Ba2LaPdO6 (Fm-3m)

This crystal was derived from Ba2YPdO6 (Fm-3m) by replacing Y by La.

Method
Our DFT code relaxed the cell in r2SCAN, with our DFT code's soft PAW datasets, plane waves to 500 eV, Gaussian smearing of 0.1 eV. A copy was also relaxed with PBEsol (our DFT code) and the machine-learned potential MACE-MPA-0.

Computing times, on virtual CPUs of a shared AMD EPYC server
Method | k-points | One run
r2SCAN (our DFT code) | 7×7×7 | 39 s on 1 CPU
r2SCAN (GPAW) | 7×7×7 | not given
PBEsol (our DFT code) | 7×7×7 | 25 s on 1 CPU
r2SCAN+rVV10 (our DFT code) | 7×7×7 | 19 s on 1 CPU
HSE06 (our DFT code) | 7×7×7 | 68 s on 8 CPUs
HSEsol (our DFT code) | 7×7×7 | 42 s on 8 CPUs
MACE-MPA-0 | n/a | under 1 s on 1 CPU
One run is the wall time to compute the 10-atom cell from scratch, at fixed geometry with those k-points, plus any analysis of its bands, orbitals and charges, which differs between methods.

The density of states is a broadened average over interpolated bands, and can be 20% or more from the value at the Fermi level itself.

Structure
The crystal is cubic, Fm-3m (No. 225), with a = 8.561 Å. Its sites are O 24e (0, 0, 0.270); La 4a (0, 0, 0); Pd 4b (0, 0, 1/2); Ba 8c (1/4, 1/4, 1/4).

Properties
Property | r2SCAN | PBEsol | MACE-MPA-0
Formation energy (eV/atom) | −2.297 | −2.181 | −2.261
Volume per atom (Å³) | 15.69 | 15.32 | 16.18
Bulk modulus (GPa) | n/a | 131 | 101
Density of states at E_F (states/eV per atom) | 0.87 | 0.81 | n/a
Shear modulus (GPa) | n/a | 44 | 42
Debye temperature from elasticity (K) | n/a | 346 | 341
Highest phonon at Γ (cm⁻¹) | n/a | 700 | 603

It has no band gap in r2SCAN, and the states at the Fermi level are mainly O p and Pd d. It has none in HSE06 or HSEsol either.

Stability
At 0 K, PBEsol finds it unstable, with imaginary vibration at the zone centre (down to 82i cm⁻¹).